Tetragonal MgScGa6 from first principles

The starting structure is a calculated one from the Alexandria database (agm005737315).

We optimised the atoms and lattice with plane-wave r2SCAN in VASP, keeping the symmetry. For comparison we relaxed it with PBEsol (VASP), the machine-learned potential PET-OMat-S and SOGGA11 (VASP).

Computing times, on virtual CPUs of a shared Intel Xeon server
Method | k-points | One run
r2SCAN (VASP) | 6×6×9 | not given
r2SCAN (GPAW) | 6×6×9 | 3.2 min on 2 CPUs
PBEsol (VASP) | 6×6×9 | not given
SOGGA11 (VASP) | 6×6×9 | not given
LAK (VASP) | 6×6×9 | not given
HSE06 (VASP) | 6×6×8 | not given
PET-OMat-S | n/a | under 1 s on 1 CPU
One run is the wall time to compute the 8-atom cell from scratch, at fixed geometry with those k-points, plus any analysis of its bands, orbitals and charges, which differs between methods. HSE06 (VASP) takes its exact exchange from every second k-point along each axis.

r2SCAN: This metal's shear constants change too much with the k-mesh or smearing to give. SOGGA11 is a GGA of the Minnesota family, which keeps the gradient expansion to second order and was otherwise fitted to molecules. The density of states is a broadened average over interpolated bands, and can be 20% or more from the value at the Fermi level itself.

The crystal is tetragonal (P4/mmm). Its primitive cell in fractional coordinates:
a, b, c = 5.8, 5.8, 4.104 Å; α, β, γ = 90°, 90°, 90°
Mg 0.5 0.5 0
Sc 0 0 0
Ga 0 0.5 0
Ga 0.5 0 0
Ga 0.2525 0.2525 0.5
Ga 0.7475 0.7475 0.5
Ga 0.7475 0.2525 0.5
Ga 0.2525 0.7475 0.5

Property | r2SCAN | PBEsol | PET-OMat-S | SOGGA11
Formation energy (eV/atom) | −0.256 | −0.296 | −0.263 | −0.272
Volume per atom (Å³) | 17.26 | 17.06 | 18.20 | 18.68
Bulk modulus (GPa) | 70 | 70 | 57 | n/a
Density of states at E_F (states/eV per atom) | 0.44 | 0.48 | n/a | 0.50
Highest phonon at Γ (cm⁻¹) | n/a | 244 | 214 | n/a

It has no band gap in r2SCAN, and the states at the Fermi level are mainly Ga p and Sc d. It has none in HSE06 either.

At 0 K, PBEsol finds no imaginary vibration at the zone centre.